Relaxed structures: NbSe2

The amount of Sc in NbSe2 was varied, by putting it in place of one Nb atom in cells of 27 and 12 atoms. In each cell the atoms and the lattice relaxed.

Sc substituting for Nb in NbSe2 (P-3m1), 11.1% Sc, relaxed in r2SCAN+D3(BJ):
{"group": "R-3m", "cell": {"a": 10.573, "c": 18.621}, "sites": [["Nb", "6c", 0, 0, 0.333], ["Nb", "18f", 0, 0.3341, 0], ["Sc", "3a", 0, 0, 0], ["Se", "18h", 0.1058, 0.5529, 0.5795], ["Se", "18h", 0.1106, 0.2211, 0.5794], ["Se", "18h", 0.1106, 0.5553, 0.9125]]}

Sc substituting for Nb in NbSe2 (P-3m1), 11.1% Sc, relaxed in rVV10:
{"group": "R-3m", "cell": {"a": 10.697, "c": 18.792}, "sites": [["Nb", "6c", 0, 0, 0.3329], ["Nb", "18f", 0, 0.3358, 0], ["Sc", "3a", 0, 0, 0], ["Se", "18h", 0.106, 0.553, 0.5789], ["Se", "18h", 0.1105, 0.2211, 0.5783], ["Se", "18h", 0.111, 0.5555, 0.9108]]}

Sc substituting for Nb in NbSe2 (P-3m1), 11.1% Sc, relaxed in HSE06+D3(BJ):
{"group": "R-3m", "cell": {"a": 10.311, "c": 17.839}, "sites": [["Nb", "6c", 0, 0, 0.333], ["Nb", "18f", 0, 0.3342, 0], ["Sc", "3a", 0, 0, 0], ["Se", "18h", 0.1063, 0.5531, 0.5748], ["Se", "18h", 0.1103, 0.5552, 0.9079], ["Se", "18h", 0.1105, 0.221, 0.5746]]}

Sc substituting for Nb in NbSe2 (P-3m1), 25% Sc, relaxed in r2SCAN+D3(BJ):
{"group": "P-3m1", "cell": {"a": 7.15, "c": 6.139}, "sites": [["Nb", "3e", 0, 0.5, 0], ["Sc", "1a", 0, 0, 0], ["Se", "2d", "1/3", "2/3", 0.7382], ["Se", "6i", 0.17, 0.3399, 0.2604]]}

Sc substituting for Nb in NbSe2 (P-3m1), 25% Sc, relaxed in rVV10:
{"group": "P-3m1", "cell": {"a": 7.233, "c": 6.191}, "sites": [["Nb", "3e", 0, 0.5, 0], ["Sc", "1a", 0, 0, 0], ["Se", "2d", "1/3", "2/3", 0.7345], ["Se", "6i", 0.1695, 0.3391, 0.2635]]}

Sc substituting for Nb in NbSe2 (P-3m1), 25% Sc, relaxed in HSE06+D3(BJ):
{"group": "P-3m1", "cell": {"a": 6.985, "c": 5.9}, "sites": [["Nb", "3e", 0, 0.5, 0], ["Sc", "1a", 0, 0, 0], ["Se", "2d", "1/3", "2/3", 0.7252], ["Se", "6i", 0.1697, 0.3393, 0.2734]]}
